Relaxed structures: MgCd3Zn4O8

One point defect at a time was put into MgCd3Zn4O8: O vacancy (next to 3 Cd and 1 Zn); Mg-on-Zn antisite (site 2 of 2); Zn interstitial. The perfect cell has 32 atoms. Its lattice was held, and the atoms relaxed.

A neutral O vacancy (next to 3 Cd and 1 Zn) in MgCd3Zn4O8 (P3m1), 32-atom cell, relaxed in PBEsol (VASP):
{"group": "P3m1", "cell": {"a": 6.726, "c": 10.94}, "sites": [["Cd", "3d", 0.006, 0.503, 0.0042], ["Cd", "3d", 0.5213, 0.0426, 0.4921], ["Mg", "1a", 0, 0, 0.5026], ["Mg", "1a", 0, 0, 0.9968], ["O", "1a", 0, 0, 0.1841], ["O", "1a", 0, 0, 0.6852], ["O", "1c", "2/3", "1/3", 0.9276], ["O", "3d", 0.0007, 0.5004, 0.6977], ["O", "3d", 0.1546, 0.3093, 0.9287], ["O", "3d", 0.1573, 0.3146, 0.4356], ["O", "3d", 0.5013, 0.0025, 0.21], ["Zn", "1c", "2/3", "1/3", 0.2579], ["Zn", "1c", "2/3", "1/3", 0.749], ["Zn", "3d", 0.1615, 0.323, 0.256], ["Zn", "3d", 0.1651, 0.3302, 0.7464]]}

A neutral Mg-on-Zn antisite (site 2 of 2) in MgCd3Zn4O8 (P3m1), 32-atom cell, relaxed in PBEsol (VASP):
{"group": "P3m1", "cell": {"a": 6.726, "c": 10.94}, "sites": [["Cd", "3d", 0.0061, 0.503, 0.5035], ["Cd", "3d", 0.0078, 0.5039, 0.0025], ["Mg", "1a", 0, 0, 0.4983], ["Mg", "1a", 0, 0, 0.9999], ["Mg", "1c", "2/3", "1/3", 0.2516], ["O", "1a", 0, 0, 0.1833], ["O", "1a", 0, 0, 0.6821], ["O", "1c", "2/3", "1/3", 0.4279], ["O", "1c", "2/3", "1/3", 0.9282], ["O", "3d", 0.0011, 0.5006, 0.2038], ["O", "3d", 0.0022, 0.5011, 0.7049], ["O", "3d", 0.153, 0.3059, 0.9292], ["O", "3d", 0.1536, 0.3072, 0.4291], ["Zn", "1c", "2/3", "1/3", 0.751], ["Zn", "3d", 0.1624, 0.3248, 0.7505], ["Zn", "3d", 0.1639, 0.3277, 0.25]]}

A neutral Zn interstitial in MgCd3Zn4O8 (P3m1), 32-atom cell, relaxed in PBEsol (VASP):
33
Lattice="6.7265 0 0 -3.3632 5.8253 0 0 0 10.94" pbc="T T T"
Cd 5.201 0.789 0.177
O 1.601 0.955 1.95
O -0.035 3.918 2.246
O 3.313 3.972 2.197
O 4.99 0.993 2.353
Zn 1.746 2.841 2.486
Zn 3.252 0.127 2.633
Zn 4.91 2.931 2.642
Zn -0.008 0.055 2.792
Zn 0.078 3.881 4.293
O 1.601 2.78 4.498
O 0.046 0.138 4.738
O -1.686 3.059 4.666
O -0.222 5.812 4.685
Mg 1.606 1.079 5.386
Cd 4.924 1.033 5.479
Cd 3.095 3.941 5.459
Cd -1.102 4.428 6.489
O 1.836 0.879 7.396
O 5.169 0.892 7.679
O 3.556 3.805 7.704
O 0.171 3.809 8.098
Zn 1.86 2.782 8.197
Zn -3.225 5.799 8.169
Zn 3.547 0.041 8.386
Zn 5.16 2.692 8.464
O 0.233 0.073 10.094
O 1.849 2.673 10.153
O 3.343 0.058 10.293
O -1.597 2.789 10.364
Mg 1.75 0.919 10.91
Cd 0.19 3.828 10.892
Cd 3.419 3.921 10.917
